Tetragonal PrBiSe2Cl2 from first principles

PrBiSe2Cl2 was modelled from PrBiTe2Cl2 (P4mm; itself made from PrTeCl by substitution) by replacing Te by Se.

How was it computed?
PBE+D3(BJ): plane-wave DFT (VASP), gave the structure
HSE06: hybrid DFT (VASP), at the PBE+D3(BJ) geometry

Computing times, on virtual CPUs of a shared server
Method | k-points | One run
PBE+D3(BJ) (VASP) | 5×5×3 | 3.9 min on 1 CPU
r2SCAN (VASP) | 5×5×3 | 41 min on 1 CPU
HSE06 (VASP) | 3×3×2 | 9.2 min on 2 CPUs
One run is the wall time to compute the 6-atom cell from scratch, at fixed geometry with those k-points, plus any analysis of its bands, orbitals and charges, which differs between methods.

A machine-learned potential finds that this structure, once disturbed, distorts and gains at least 20 meV per atom. The HSE06 k-mesh misses a band edge, which was reached by a step of 0.09 eV along the PBE+D3(BJ) bands. Spin-orbit coupling is left out of the properties listed below, though the crystal holds Bi. PBE+D3(BJ): Without U the 4f levels lie too near the Fermi level. HSE06: An open 4f shell can settle in one of several states. The spins were started parallel, and another order may lie lower.

Where are the atoms?
data_PrBiSe2Cl2
_symmetry_space_group_name_H-M 'P4mm'
_symmetry_Int_Tables_number 99
_cell_length_a 4.309
_cell_length_b 4.309
_cell_length_c 7.844
_cell_angle_alpha 90
_cell_angle_beta 90
_cell_angle_gamma 90
loop_
_atom_site_label
_atom_site_fract_x
_atom_site_fract_y
_atom_site_fract_z
Cl1 0 0.5 0.0179
Se1 0 0 0.3664
Se2 0.5 0.5 0.6374
Pr1 0.5 0.5 0.2445
Bi1 0 0 0.7158

What does the calculation predict?
Property | PBE+D3(BJ) | HSE06
Band gap (eV) | 0.17 | 2.32
Formation energy (eV/atom) | −1.415 | n/a
Spin moment per atom (μB) | 0.33 | 0.33
Volume per atom (Å³) | 24.27 | n/a

The PBE+D3(BJ) gap is so narrow that the bands may be crossed or inverted.

What is known of its stability?
At 0 K, the machine-learned potential SevenNet-0+D3(BJ) finds it unstable, with imaginary vibration at the zone centre (down to 57i cm⁻¹).